Crystal record: Zr2Ag2InSn3 (Fmmm)

This crystal was built from ZrAgIn2 (P4/mmm) by replacing 75% of the In by Sn in an ordered pattern.

How was it computed?
We optimised the atoms and lattice with plane-wave r2SCAN in our DFT code, keeping the symmetry. For comparison we relaxed it with the hybrid HSE06 (our DFT code), PBEsol (our DFT code) and the machine-learned potential PET-OMat-S.

Computing times, on virtual CPUs of a shared AMD EPYC server
Method | k-points | One run
r2SCAN (our DFT code) | 9×9×9 | 2.3 min on 1 CPU
r2SCAN (VASP) | 9×9×9 | not given
PBEsol (our DFT code) | 9×9×9 | 89 s on 1 CPU
MS-PBEl (VASP) | 9×9×9 | not given
r2SCAN+rVV10 (our DFT code) | 9×9×9 | 73 s on 1 CPU
HSE06 (our DFT code) | 7×7×7 | 95 s on 8 CPUs
PET-OMat-S | n/a | under 1 s on 1 CPU
One run is the wall time to compute the 8-atom cell from scratch, at fixed geometry with those k-points, plus any analysis of its bands, orbitals and charges, which differs between methods.

HSE06 tends to make a metal's bands too wide and its moments too large, so a GGA is often nearer to measurement. The density of states is a broadened average over interpolated bands, and can be 20% or more from the value at the Fermi level itself.

Where are the atoms?
The crystal is orthorhombic (Fmmm). Its primitive cell in POSCAR format:
Zr2Ag2InSn3
1.0
4.5981 0 4.1295
0 4.4678 4.1295
-4.5981 0 4.1295
Zr Ag Sn In
2 2 3 1
Direct
0 0 0
0.5 0 0.5
0 0.5 0.5
0.5 0.5 0
0 0.5 0
0.5 0.5 0.5
0.5 0 0
0 0 0.5

What does the calculation predict?
Formation energy (eV/atom): r2SCAN gives −0.247, HSE06 gives −0.272, PBEsol gives −0.320, PET-OMat-S gives −0.265
Volume per atom (Å³): r2SCAN gives 21.21, HSE06 gives 21.16, PBEsol gives 20.58, PET-OMat-S gives 21.60
Bulk modulus (GPa): HSE06 gives 93, PBEsol gives 99, PET-OMat-S gives 80
Density of states within 0.4 eV of E_F (states/eV per atom): r2SCAN gives 0.43, HSE06 gives 0.38, PBEsol gives 0.45
Shear modulus (GPa): PBEsol gives 32, PET-OMat-S gives 28
Debye temperature from elasticity (K): PBEsol gives 233, PET-OMat-S gives 218

It has no band gap in r2SCAN. It has none in HSE06 either.

What is known of its stability?
At 0 K, PBEsol finds no imaginary vibration at the zone centre. Its r2SCAN energy of mixing from ZrAgIn2 and ZrAgSn2 in the P4/mmm structure is −7 meV/atom.